Relaxed structures: K2PbHgCl6

In K2PbHgCl6, one K atom in 6 (site 2 of 2) was replaced by Rb, Sr or Ba. All runs used one cell of 30 atoms, in which the atoms and the lattice relaxed.

K2PbHgCl6 (R3), relaxed in PBEsol:
{"group": "R3", "cell": {"a": 7.455, "c": 18.697}, "sites": [["Cl", "9b", 0.0245, 0.6086, 0.0378], ["Cl", "9b", 0.0714, 0.3337, 0.8763], ["Hg", "3a", 0, 0, 0.2812], ["K", "3a", 0, 0, 0.0003], ["K", "3a", 0, 0, 0.5002], ["Pb", "3a", 0, 0, 0.7809]]}

K2PbHgCl6 (R3), relaxed in HSE06:
{"group": "R3", "cell": {"a": 7.535, "c": 19.027}, "sites": [["Cl", "9b", 0.0239, 0.6073, 0.0379], ["Cl", "9b", 0.072, 0.3349, 0.8768], ["Hg", "3a", 0, 0, 0.2805], ["K", "3a", 0, 0, 0], ["K", "3a", 0, 0, 0.5001], ["Pb", "3a", 0, 0, 0.7803]]}

Rb substituting for K (site 2 of 2) in K2PbHgCl6 (R3), 1 in 6, relaxed in r2SCAN:
30
Lattice="-7.5598 0 0 3.7799 6.547 0 0 0 -18.7597" pbc="T T T"
K 0 0 -18.706
Cl 1.38 2.716 -18.051
Cl -2.118 3.994 -18.051
Cl 0.738 6.384 -18.051
Pb -3.78 2.182 -16.628
K 0 4.365 -15.604
Cl -5.319 0.461 -14.859
Cl -1.52 1.71 -14.859
Cl -4.501 4.376 -14.859
Hg 0 0 -13.5
K -3.78 2.182 -12.501
Cl 0.734 2.02 -11.834
Cl -2.398 4.901 -11.834
Cl 1.664 6.173 -11.834
Pb 0 4.365 -10.438
Rb 0 0 -9.127
Cl -1.606 2.796 -8.592
Cl 2.161 3.759 -8.592
Cl -0.556 6.54 -8.592
Hg -3.78 2.182 -7.226
K 0 4.365 -6.213
Cl -2.35 0.555 -5.561
Cl -5.905 1.757 -5.561
Cl -3.086 4.235 -5.561
Pb 0 0 -4.072
K -3.78 2.182 -3.121
Cl -0.735 2.2 -2.32
Cl 2.242 4.81 -2.32
Cl -1.507 6.084 -2.32
Hg 0 4.365 -0.961

Rb substituting for K (site 2 of 2) in K2PbHgCl6 (R3), 1 in 6, relaxed in PBEsol:
30
Lattice="-7.4785 0 0 3.7392 6.4765 0 0 0 -18.6892" pbc="T T T"
K 0 0 -18.656
Cl 1.368 2.693 -17.982
Cl -2.091 3.946 -17.982
Cl 0.723 6.315 -17.982
Pb -3.739 2.159 -16.56
K 0 4.318 -15.564
Cl -5.259 0.463 -14.797
Cl -1.51 1.69 -14.797
Cl -4.448 4.323 -14.797
Hg 0 0 -13.447
K -3.739 2.159 -12.472
Cl 0.721 1.999 -11.788
Cl -2.368 4.852 -11.788
Cl 1.647 6.101 -11.788
Pb 0 4.318 -10.384
Rb 0 0 -9.146
Cl -1.582 2.761 -8.551
Cl 2.139 3.726 -8.551
Cl -0.558 6.466 -8.551
Hg -3.739 2.159 -7.188
K 0 4.318 -6.21
Cl -2.332 0.55 -5.53
Cl -5.836 1.745 -5.53
Cl -3.05 4.182 -5.53
Pb 0 0 -4.056
K -3.739 2.159 -3.118
Cl -0.72 2.168 -2.305
Cl 2.222 4.768 -2.305
Cl -1.501 6.016 -2.305
Hg 0 4.318 -0.958

Rb substituting for K (site 2 of 2) in K2PbHgCl6 (R3), 1 in 6, relaxed in HSE06:
30
Lattice="-7.5594 0 0 3.7797 6.5466 0 0 0 -19.0188" pbc="T T T"
K 0 0 -18.992
Cl 1.391 2.726 -18.301
Cl -2.114 3.979 -18.301
Cl 0.723 6.388 -18.301
Pb -3.78 2.182 -16.862
K 0 4.364 -15.84
Cl -5.324 0.465 -15.049
Cl -1.52 1.703 -15.049
Cl -4.494 4.378 -15.049
Hg 0 0 -13.695
K -3.78 2.182 -12.698
Cl 0.719 2.028 -11.999
Cl -2.383 4.91 -11.999
Cl 1.663 6.155 -11.999
Pb 0 4.364 -10.576
Rb 0 0 -9.305
Cl -1.607 2.789 -8.69
Cl 2.168 3.76 -8.69
Cl -0.561 6.544 -8.69
Hg -3.78 2.182 -7.327
K 0 4.364 -6.323
Cl -2.35 0.562 -5.625
Cl -5.897 1.754 -5.625
Cl -3.092 4.23 -5.625
Pb 0 0 -4.138
K -3.78 2.182 -3.169
Cl -0.726 2.201 -2.338
Cl 2.237 4.817 -2.338
Cl -1.511 6.075 -2.338
Hg 0 4.364 -0.986

Sr substituting for K (site 2 of 2) in K2PbHgCl6 (R3), 1 in 6, spin-polarized, relaxed in r2SCAN:
30
Lattice="-7.5527 0 0 3.7764 6.5409 0 0 0 -19.2876" pbc="T T T"
Cl 1.389 2.703 -18.497
Cl -2.13 3.987 -18.497
Cl 0.741 6.392 -18.497
Pb -3.776 2.18 -17.169
K 0 4.361 -16.178
Cl -5.281 0.404 -15.223
Cl -1.486 1.765 -15.223
Cl -4.562 4.372 -15.223
Hg 0 0 -14.016
K -3.776 2.18 -13.042
Cl 0.842 1.912 -12.106
Cl -2.541 4.855 -12.106
Cl 1.699 6.314 -12.106
Pb 0 4.361 -10.649
Sr 0 0 -10.019
Cl -1.075 2.43 -8.91
Cl 2.21 4.395 -8.91
Cl -1.135 6.257 -8.91
Hg -3.776 2.18 -7.344
K 0 4.361 -6.456
Cl -2.336 0.422 -5.571
Cl -6.019 1.812 -5.571
Cl -2.974 4.306 -5.571
Pb 0 0 -4.142
K -3.776 2.18 -3.302
Cl -0.809 2.186 -2.223
Cl 2.288 4.748 -2.223
Cl -1.479 6.148 -2.223
Hg 0 4.361 -1.047
K 0 0 -0.002

Sr substituting for K (site 2 of 2) in K2PbHgCl6 (R3), 1 in 6, spin-polarized, relaxed in PBEsol:
30
Lattice="-7.469 0 0 3.7345 6.4684 0 0 0 -19.1507" pbc="T T T"
Cl 1.373 2.684 -18.365
Cl -2.097 3.937 -18.365
Cl 0.724 6.315 -18.365
Pb -3.735 2.156 -17.027
K 0 4.312 -16.062
Cl -5.216 0.419 -15.104
Cl -1.489 1.741 -15.104
Cl -4.498 4.308 -15.104
Hg 0 0 -13.905
K -3.735 2.156 -12.914
Cl 0.806 1.893 -12.017
Cl -2.498 4.823 -12.017
Cl 1.691 6.22 -12.017
Pb 0 4.312 -10.574
Sr 0 0 -9.938
Cl -1.121 2.402 -8.867
Cl 2.215 4.296 -8.867
Cl -1.094 6.238 -8.867
Hg -3.735 2.156 -7.282
K 0 4.312 -6.426
Cl -2.307 0.425 -5.546
Cl -5.948 1.785 -5.546
Cl -2.949 4.258 -5.546
Pb 0 0 -4.104
K -3.735 2.156 -3.287
Cl -0.789 2.154 -2.212
Cl 2.264 4.708 -2.212
Cl -1.475 6.075 -2.212
Hg 0 4.312 -1.026
K 0 0 -0.01

Sr substituting for K (site 2 of 2) in K2PbHgCl6 (R3), 1 in 6, spin-polarized, relaxed in HSE06:
30
Lattice="-7.5597 0 0 3.7798 6.5469 0 0 0 -19.6505" pbc="T T T"
K 0 0 -19.635
Cl 1.415 2.716 -18.842
Cl -2.135 3.964 -18.842
Cl 0.72 6.414 -18.842
Pb -3.78 2.182 -17.5
K 0 4.365 -16.506
Cl -5.29 0.398 -15.493
Cl -1.479 1.767 -15.493
Cl -4.57 4.382 -15.493
Hg 0 0 -14.318
K -3.78 2.182 -13.303
Cl 0.827 1.923 -12.356
Cl -2.528 4.869 -12.356
Cl 1.701 6.302 -12.356
Pb 0 4.365 -10.861
Sr 0 0 -10.295
Cl -1.065 2.412 -9.124
Cl 2.224 4.419 -9.124
Cl -1.159 6.264 -9.124
Hg -3.78 2.182 -7.395
K 0 4.365 -6.665
Cl -2.352 0.4 -5.618
Cl -6.038 1.837 -5.618
Cl -2.95 4.31 -5.618
Pb 0 0 -4.211
K -3.78 2.182 -3.315
Cl -0.8 2.184 -2.224
Cl 2.289 4.762 -2.224
Cl -1.488 6.148 -2.224
Hg 0 4.365 -1.1

Ba substituting for K (site 2 of 2) in K2PbHgCl6 (R3), 1 in 6, spin-polarized, relaxed in r2SCAN:
30
Lattice="-7.7265 0 0 3.8632 6.6913 0 0 0 -17.8411" pbc="T T T"
K 0 0 -17.747
Cl 1.397 2.746 -17.127
Cl -2.183 4.109 -17.127
Cl 0.787 6.528 -17.127
Pb -3.863 2.23 -15.798
K 0 4.461 -14.848
Cl -5.435 0.404 -14.034
Cl -1.496 1.782 -14.034
Cl -4.659 4.505 -14.034
Hg 0 0 -12.686
K -3.863 2.23 -11.825
Cl 1 1.787 -10.888
Cl -2.816 4.932 -10.888
Cl 1.816 6.664 -10.888
Pb 0 4.461 -10.101
Ba 0 0 -8.299
Cl -1.248 2.816 -8.245
Cl 2.048 4.203 -8.245
Cl -0.801 6.364 -8.245
Hg -3.863 2.23 -7.287
K 0 4.461 -5.697
Cl -2.139 0.424 -5.569
Cl -6.29 1.64 -5.569
Cl -3.161 4.627 -5.569
Pb 0 0 -3.865
K -3.863 2.23 -3.413
Cl -0.891 2.358 -2.286
Cl 2.266 4.741 -2.286
Cl -1.376 6.284 -2.286
Hg 0 4.461 -0.96

Ba substituting for K (site 2 of 2) in K2PbHgCl6 (R3), 1 in 6, spin-polarized, relaxed in PBEsol:
30
Lattice="-7.6372 0 0 3.8186 6.614 0 0 0 -17.7631" pbc="T T T"
K 0 0 -17.649
Cl 1.387 2.724 -17.055
Cl -2.153 4.051 -17.055
Cl 0.766 6.453 -17.055
Pb -3.819 2.205 -15.716
K 0 4.409 -14.797
Cl -5.374 0.415 -13.975
Cl -1.491 1.753 -13.975
Cl -4.591 4.446 -13.975
Hg 0 0 -12.642
K -3.819 2.205 -11.747
Cl 0.964 1.768 -10.842
Cl -2.769 4.895 -10.842
Cl 1.805 6.565 -10.842
Pb 0 4.409 -10.051
Ba 0 0 -8.283
Cl -1.27 2.767 -8.222
Cl 2.057 4.13 -8.222
Cl -0.787 6.33 -8.222
Hg -3.819 2.205 -7.162
K 0 4.409 -5.746
Cl -2.115 0.421 -5.562
Cl -6.215 1.622 -5.562
Cl -3.125 4.572 -5.562
Pb 0 0 -3.847
K -3.819 2.205 -3.372
Cl -0.865 2.308 -2.262
Cl 2.252 4.711 -2.262
Cl -1.387 6.209 -2.262
Hg 0 4.409 -0.954
